Orthorhombic GaB3N3P from first principles

This crystal was built from AlB3N3P (Amm2; itself made from BN by substitution) by replacing Al by Ga.

Method
VASP relaxed the cell in r2SCAN, with PBE PAW potentials (B, N, P, Ga_d), a 520 eV cutoff, Gaussian smearing of 0.1 eV. That geometry also served for the hybrid HSE06 (VASP). A copy was also relaxed with PBEsol (VASP).

Computing times, on virtual CPUs of a shared Intel Xeon server
Method | k-points | One run
r2SCAN (VASP) | 15×8×8 | 3.7 min on 2 CPUs
PBEsol (VASP) | 15×8×8 | 2.7 min on 1 CPU
HSE06 (VASP) | 12×6×6 | 14 min on 16 CPUs
RPA@r2SCAN (VASP) | n/a | 2.2 h on 16 CPUs
One run is the wall time to compute the 8-atom cell from scratch, at fixed geometry with those k-points, plus any analysis of its bands, orbitals and charges, which differs between methods. HSE06 (VASP) takes its exact exchange from every second k-point along each axis. The RPA's time for a cell covers about twenty starts of its program, on the primitive cell and several k-meshes, which count as one run.

An atom moved by 1.0 Å as the cell relaxed, so its bonds may not be those that it was built with. The cell's proportions changed by 34% as it relaxed. A machine-learned potential finds that this structure, once disturbed, distorts and gains at least 38 meV per atom. In a related crystal, the reflectance at 589 nm and refractive index at 589 nm still moved on a denser k-mesh. The formation energy's elemental references include orthorhombic P. Optical values are for the mean permittivity over polarisations, from direct transitions, broadened by 0.1 eV or more, and lack excitons, local fields and phonons. They have a k-mesh of their own (28×16×16), which can leave them a few per cent off. Free electrons have Gaussian fillings of 0.2 eV here, and an assumed damping of 0.1 eV. In tests on known metals, the reflectance of orange or red light was typically 5 points off, but up to 30 in coloured ones such as copper and gold. In tests on known crystals, the index and extinction at 193 nm were typically 0.1 off, and at times 0.6. HSE06 tends to make a metal's bands too wide and its moments too large, so a GGA is often nearer to measurement. The density of states is a broadened average over interpolated bands, and can be 20% or more from the value at the Fermi level itself.

Structure
Orthorhombic, Amm2 (No. 38), with a = 2.561 Å, b = 7.424 Å, c = 10.824 Å
B 2a (0, 0, 0.9345), 4e (1/2, 0.211, 0.2051)
N 4d (0, 0.277, 0.1686), 2b (1/2, 0, 0.9334)
Ga 2a (0, 0, 0.5662)
P 2b (1/2, 0, 0.3185)

Properties
Property | r2SCAN | HSE06 | PBEsol
Formation energy (eV/atom) | −0.457 | n/a | −0.400
Volume per atom (Å³) | 12.86 | n/a | 12.50
Reflectance at 589 nm (%) | 21.7 | n/a | 23.6
Refractive index at 589 nm | 2.35 | n/a | 2.43
Extinction coefficient at 193 nm | 1.27 | n/a | 1.46
Density of states at E_F (states/eV per atom) | 0.31 | 0.21 | 0.31

It has no band gap in r2SCAN. It has none in HSE06 either. The tight-binding model GFN1-xTB disagrees on the volume per atom, giving 13.92 Å³.

Stability
The RPA's numerical error is about 5 meV per atom in a crystal with a clear gap and 15 in one without, or at times three times that, so it doesn't resolve smaller differences. In RPA@r2SCAN (VASP), at the r2SCAN geometry, this crystal's formation energy from the elements is −0.327 eV/atom.